Crystal record: RbCdAs (P4/nmm)

RbCdAs was derived from KCdAs (P4/nmm) by replacing K by Rb.

How was it computed?
Structure relaxed by PBEsol in the program Quantum ESPRESSO. Also run on that structure: the hybrid HSE06 (VASP).

Computing times, on virtual CPUs of a shared Intel Xeon server
Method | k-points | One run
PBEsol (Quantum ESPRESSO) | 6×6×4 | 1.8 min on 2 CPUs
r2SCAN (VASP) | 6×6×4 | not given
MGGAC (VASP) | 6×6×4 | not given
TPSSh (VASP) | 3×3×2 | not given
HSE06 (VASP) | 3×3×2 | not given
One run is the wall time to compute the 6-atom cell from scratch, at fixed geometry with those k-points, plus any analysis of its bands, orbitals and charges, which differs between methods.

A mobility here is the drift mobility that phonons alone allow, with no impurities, defects or alloy disorder; a Hall mobility can be 0.6 to 2 times that. It is from the Boltzmann equation at its own method's geometry, with bands fitted to a separate HSE06 run and spin–orbit coupling added. The phonons and couplings are PBEsol's, as the program for them takes no meta-GGA. The phonons are adjusted to match the speeds of sound and zone-centre vibrations of that method, and PBEsol's permittivity is lowered by a rule tuned to measured ones. In tests with r2SCAN the mobility was 0.7 to 1.2 times the highest measured one for the purest crystals (Si, Ge, GaAs and InP). Across 33 crystals this ratio was typically 1.3, as it was with PBEsol, and between 0.8 and 5 in four cases out of five. A change of under about 10% can be numerical.

Where are the atoms?
The crystal is tetragonal (P4/nmm). Its primitive cell in extended XYZ format, in Å:
6
Lattice="4.5781 0 0 0 4.5781 0 0 0 8.2107" pbc="T T T"
Rb 2.289 0 2.854
Rb 0 2.289 5.357
As 2.289 0 6.6
As 0 2.289 1.61
Cd 0 0 0
Cd 2.289 2.289 0

What does the calculation predict?
Property | Method and value
Band gap (eV) | PBEsol gives 0.10, HSE06 gives 0.87
Formation energy (eV/atom) | PBEsol gives −0.399
Volume per atom (Å³) | PBEsol gives 28.68
Electron mobility at 300 K (mean over directions), in cm²/(V s) | PBEsol gives 651

MGGAC in the program VASP disagrees on the band gap, giving 1.28 eV. The machine-learned potential SevenNet-0 disagrees on the volume per atom, giving 31.42 Å³.

What is known of its stability?
At 0 K, PBEsol finds no imaginary vibration at the zone centre.